Li2CoNiO4 (I-4m2)

Li2CoNiO4 was derived from Li2CoNiO4 (Imma) by relaxing it anew from a structure of space group Pmm2.

PBEsol: plane-wave DFT (VASP), gave the structure
MACE-MPA-0: machine-learned potential, relaxed for itself
r2SCAN: meta-GGA DFT (VASP), at the PBEsol geometry

Computing times, on virtual CPUs of a shared server
Method | k-points | One run
PBEsol (VASP) | 8×8×4 | 2.5 min on 6 CPUs
r2SCAN (VASP) | 8×8×4 | 9.8 min on 8 CPUs
MACE-MPA-0 | n/a | under 1 s on 1 CPU
One run is the wall time to compute the 16-atom cell from scratch, at fixed geometry with those k-points, plus any analysis of its bands, orbitals and charges, which differs between methods.

The cell relaxed into a higher symmetry, space group 119. The density of states is a broadened average over interpolated bands, and can be 20% or more from the value at the Fermi level itself. PBEsol often misses the gap of magnetic compounds like this one. Bulk Li2CoNiO4 (Pmm2) was computed with parallel spins. At its relaxed geometry under PBEsol, one antiparallel start ends within 15 meV per magnetic atom, so the true order is left open.

The crystal is tetragonal (I-4m2). Its 16-atom cell in extended XYZ format, in Å:
16
Lattice="3.9039 0 0 0 3.9039 0 0 0 8.3666" pbc="T T T"
Li 1.952 1.952 6.275
Li 0 0 2.092
Li 1.952 0 0
Li 0 1.952 4.183
O 0 0 4.39
O 1.952 1.952 0.206
O 0 0 8.16
O 1.952 1.952 3.977
O 0 1.952 6.485
O 1.952 0 2.301
O 1.952 0 6.065
O 0 1.952 1.882
Co 1.952 1.952 2.092
Co 0 0 6.275
Ni 1.952 0 4.183
Ni 0 1.952 0

Method | Formation energy (eV/atom) | Spin moment per atom (μB) | Volume per atom (Å³) | Density of states within 0.4 eV of E_F (states/eV per atom)
PBEsol | −1.410 | 0.13 | 7.97 | 0.54
MACE-MPA-0 | n/a | n/a | 8.97 | n/a
r2SCAN | n/a | 0.31 | n/a | 0.27

It has no band gap in PBEsol, and the states at the Fermi level are mainly Co d, Ni d and O p.

A sample of this composition has been made, with a cell that fits R-3m (Julien et al., 2000).

At 0 K, MACE-MPA-0 finds it unstable, with imaginary vibration at the zone centre (down to 68i cm⁻¹). In PBEsol another structure, of space group Imma, lies 72 meV/atom lower.